Relaxed structures: PbSrHfTiO6

The amount of F in PbSrHfTiO6 was varied, by putting it in place of one O atom (next to 2 Hf) in cells of 60, 40 and 20 atoms. In each cell the atoms and the lattice relaxed.

F substituting for O (next to 2 Hf) in PbSrHfTiO6 (Pmm2), 4.17% F, relaxed in PBEsol (doubtful):
{"group": "Imm2", "cell": {"a": 11.243, "b": 11.326, "c": 8.324}, "sites": [["F", "2b", 0, 0.5, 0.4916], ["Hf", "2a", 0, 0, 0.2583], ["Hf", "2a", 0, 0, 0.758], ["Hf", "2b", 0, 0.5, 0.2395], ["Hf", "2b", 0, 0.5, 0.7593], ["O", "2a", 0, 0, 0.4982], ["O", "2a", 0, 0, 0.9983], ["O", "2b", 0, 0.5, 0.9955], ["O", "8e", 0.1255, 0.3722, 0.7155], ["O", "8e", 0.1261, 0.3694, 0.2435], ["O", "8e", 0.1267, 0.1298, 0.729], ["O", "8e", 0.1276, 0.129, 0.2335], ["O", "8e", 0.2405, 0.2564, 0.9821], ["Pb", "4c", 0.2432, 0, 0.5466], ["Pb", "4c", 0.2444, 0, 0.045], ["Sr", "4d", 0, 0.2455, 0.0277], ["Sr", "4d", 0, 0.2464, 0.5185], ["Ti", "8e", 0.2485, 0.2508, 0.7677]]}

F substituting for O (next to 2 Hf) in PbSrHfTiO6 (Pmm2), 8.33% F, relaxed in PBEsol (doubtful):
{"group": "Fmm2", "cell": {"a": 11.243, "b": 11.424, "c": 8.358}, "sites": [["F", "4a", 0, 0, 0.2559], ["Hf", "4a", 0, 0, 0.508], ["Hf", "4a", 0, 0, 0.9849], ["O", "4a", 0, 0, 0.7515], ["O", "8b", 0.25, 0.25, 0.2676], ["O", "16e", 0.1254, 0.1276, 0.0253], ["O", "16e", 0.1258, 0.1293, 0.5156], ["Pb", "8d", 0.2492, 0, 0.6964], ["Sr", "8c", 0, 0.2499, 0.7219], ["Ti", "8b", 0.25, 0.25, 0.4824]]}
